Relaxed structures: LiTiV2O6

In LiTiV2O6, every Li atom was replaced by Na or Ag. Each began in the structure of LiTiV2O6, and the atoms and the lattice relaxed within its symmetry.

NaTiV2O6 (Cm), spin-polarized, relaxed in PBEsol (Quantum ESPRESSO):
{"group": "Cm", "cell": {"a": 13.623, "b": 2.947, "c": 6.394, "beta": 111.78}, "sites": [["Na", "2a", 0.3304, 0, 0.1647], ["O", "2a", 0.0094, 0.5, 0.1933], ["O", "2a", 0.1526, 0, 0.1354], ["O", "2a", 0.1815, 0, 0.56], ["O", "2a", 0.3162, 0.5, 0.4506], ["O", "2a", 0.3514, 0.5, 0.8861], ["O", "2a", 0.4928, 0, 0.7748], ["Ti", "2a", 0.1559, 0.5, 0.3549], ["V", "2a", 0.003, 0, 0.9708], ["V", "2a", 0.3408, 0, 0.6714]]}
